Relaxed structures: TiMoCo3Pt3

Biaxial strain was applied to TiMoCo3Pt3 in the (001) plane. Positive strain is tensile. The atoms and the rest of the lattice relaxed, so that the only stress is the imposed one.

TiMoCo3Pt3 (P-4m2), -0.75% biaxial strain in the (001) plane, spin-polarized, relaxed in PBEsol (VASP):
{"group": "P-4m2", "cell": {"a": 3.709, "c": 7.642}, "sites": [["Co", "1d", 0, 0, 0.5], ["Co", "2g", 0, 0.5, 0.7565], ["Mo", "1a", 0, 0, 0], ["Pt", "1b", 0.5, 0.5, 0], ["Pt", "2g", 0, 0.5, 0.2619], ["Ti", "1c", 0.5, 0.5, 0.5]]}

TiMoCo3Pt3 (P-4m2), -1.5% biaxial strain in the (001) plane, spin-polarized, relaxed in PBEsol (VASP):
{"group": "P-4m2", "cell": {"a": 3.681, "c": 7.7}, "sites": [["Co", "1d", 0, 0, 0.5], ["Co", "2g", 0, 0.5, 0.7569], ["Mo", "1a", 0, 0, 0], ["Pt", "1b", 0.5, 0.5, 0], ["Pt", "2g", 0, 0.5, 0.2623], ["Ti", "1c", 0.5, 0.5, 0.5]]}

TiMoCo3Pt3 (P-4m2), -2.25% biaxial strain in the (001) plane, spin-polarized, relaxed in PBEsol (VASP):
{"group": "P-4m2", "cell": {"a": 3.653, "c": 7.761}, "sites": [["Co", "1d", 0, 0, 0.5], ["Co", "2g", 0, 0.5, 0.7574], ["Mo", "1a", 0, 0, 0], ["Pt", "1b", 0.5, 0.5, 0], ["Pt", "2g", 0, 0.5, 0.2629], ["Ti", "1c", 0.5, 0.5, 0.5]]}

TiMoCo3Pt3 (P-4m2), -2.25% biaxial strain in the (001) plane, other dimensions held, spin-polarized, relaxed in PBEsol (VASP):
{"group": "P-4m2", "cell": {"a": 3.653, "c": 7.585}, "sites": [["Co", "1d", 0, 0, 0.5], ["Co", "2g", 0, 0.5, 0.7544], ["Mo", "1a", 0, 0, 0], ["Pt", "1b", 0.5, 0.5, 0], ["Pt", "2g", 0, 0.5, 0.2623], ["Ti", "1c", 0.5, 0.5, 0.5]]}
